Crystal record: Ni7Li3 (C2/m)

Ni7Li3 was built from Ni7Cu3 (C2/m) by replacing Cu by Li.

Structure relaxed by PBEsol in the program VASP. Relaxed separately: the machine-learned potential MACE-MPA-0 and BEEF-vdW (VASP).

Computing times, on virtual CPUs of a shared AMD EPYC server
Method | k-points | One run
PBEsol (VASP) | 9×9×6 | not given
BEEF-vdW (VASP) | 9×9×6 | not given
MACE-MPA-0 | n/a | under 1 s on 1 CPU
PBEsol+DMFT (w2dynamics) | 10×8×10 | 23 min on 16 CPUs
One run is the wall time to compute the 10-atom cell from scratch, at fixed geometry with those k-points, plus any analysis of its bands, orbitals and charges, which differs between methods. DMFT's k-points and times are for primitive cells, which can have fewer atoms, and one run covers its bands and all the iterations of its loop.

BEEF-vdW is a GGA with nonlocal correlation for dispersion forces, fitted with surface chemistry in mind. The density of states is a broadened average over interpolated bands, and can be 20% or more from the value at the Fermi level itself. The spins were started parallel, and another order may lie lower.

Property | PBEsol | MACE-MPA-0 | BEEF-vdW
Formation energy (eV/atom) | 0.062 | 0.024 | 0.000
Spin moment per atom (μB) | 0.29 | n/a | 0.32
Volume per atom (Å³) | 10.51 | 11.09 | 11.23
Bulk modulus (GPa) | n/a | 117 | n/a
Density of states at E_F (states/eV per atom) | 1.06 | n/a | 0.98

It has no band gap in PBEsol, and the states at the Fermi level are mainly Ni d. Dynamical mean-field theory (PBEsol+DMFT in w2dynamics; U = 8.5 eV and J = 0.93 eV on Ni d) describes the paramagnet at 600 K. Such results depend on U and J. The paramagnet is a Fermi liquid. It has a mass enhancement of 2.2 and no large unscreened d moment.

At 0 K, MACE-MPA-0 finds no imaginary vibration in a supercell of 80 atoms. In PBEsol it is unstable against its elements.

The crystal is monoclinic (C2/m). Its primitive cell in JSON:
{"lattice_angstrom": [[6.1576, -1.7672, 0.1304], [6.1576, 1.7672, 0.1304], [-0.831, 0.0, 4.8097]], "species": ["Ni", "Ni", "Ni", "Ni", "Ni", "Ni", "Ni", "Li", "Li", "Li"], "fractional": [[0.0, 0.0, 0.0], [0.1979, 0.1979, 0.5756], [0.8021, 0.8021, 0.4244], [0.3967, 0.3967, 0.7143], [0.6033, 0.6033, 0.2857], [0.4057, 0.4057, 0.2221], [0.5943, 0.5943, 0.7779], [0.0, 0.0, 0.5], [0.1994, 0.1994, 0.081], [0.8006, 0.8006, 0.919]]}